Crystal record: Sc2LaNi (P4mm)

Sc2LaNi was modelled from Ca2LaNi (P4mm) by replacing Ca by Sc.

Structure relaxed by r2SCAN in our DFT code. Relaxed separately: PBEsol (our DFT code).

Computing times, on virtual CPUs of a shared AMD EPYC server
Method | k-points | One run
r2SCAN (our DFT code) | 11×11×4 | 35 s on 1 CPU
PBEsol (our DFT code) | 11×11×4 | 32 s on 1 CPU
r2SCAN+rVV10 (our DFT code) | 11×11×4 | 27 s on 1 CPU
TM (VASP) | 11×11×4 | not given
HSE06 (our DFT code) | 9×9×3 | 67 s on 2 CPUs
HISS (our DFT code) | 9×9×3 | 77 s on 2 CPUs
One run is the wall time to compute the 4-atom cell from scratch, at fixed geometry with those k-points, plus any analysis of its bands, orbitals and charges, which differs between methods.

The properties listed below are for a state with no moment on Ni. The plasma energy is the unscreened one, from the bands' slopes on the Fermi surface, which was sampled on a fine grid of its own, and not on the k-mesh. It is not the plasmon's energy, which is shifted by transitions between bands. Among metals that have been measured, Drude fits to optical data mostly come within 10% of such values for simple and noble metals. They are up to about 40% lower for transition metals and their compounds, and lower still for strongly correlated ones. The mean over directions is a root mean square. The product ρλ of resistivity and mean free path follows from the Fermi surface alone, which was sampled on a fine grid of its own, and not on the k-mesh. It assumes one mean free path λ for all electrons, and gives neither ρ nor λ by itself. The smaller it is, the less resistivity a thin film's or wire's surfaces add. As a guide to real films it is rough: among metals that have been measured, fits to resistivity against thickness match it for some, and are larger for most, at times tenfold. The mean over directions is a harmonic one, and can be far from the value in any one direction: here the values in the basal plane and along c differ by a factor of up to 1.9.

The crystal is tetragonal (P4mm). Its primitive cell in POSCAR format:
Sc2LaNi
1.0
3.3422 0 0
0 3.3422 0
0 0 8.4179
Sc Ni La
2 1 1
Direct
0 0 0.006
0.5 0.5 0.2849
0.5 0.5 0.8647
0 0 0.6206

At 0 K, PBEsol finds an imaginary vibration in a supercell of 128 atoms, which may only come from too few k-points, though PBEsol in the program VASP finds no imaginary vibration at the zone centre.

Method | Formation energy (eV/atom) | Volume per atom (Å³) | Drude plasma energy (mean over directions), in eV | Resistivity times mean free path, ρλ (mean over directions), in 10⁻¹⁶ Ω m²
r2SCAN | −0.096 | 23.51 | 3.03 | 15.0
PBEsol | −0.103 | 22.35 | 2.95 | 15.2

It has no band gap in r2SCAN. It has none in HSE06 or HISS either.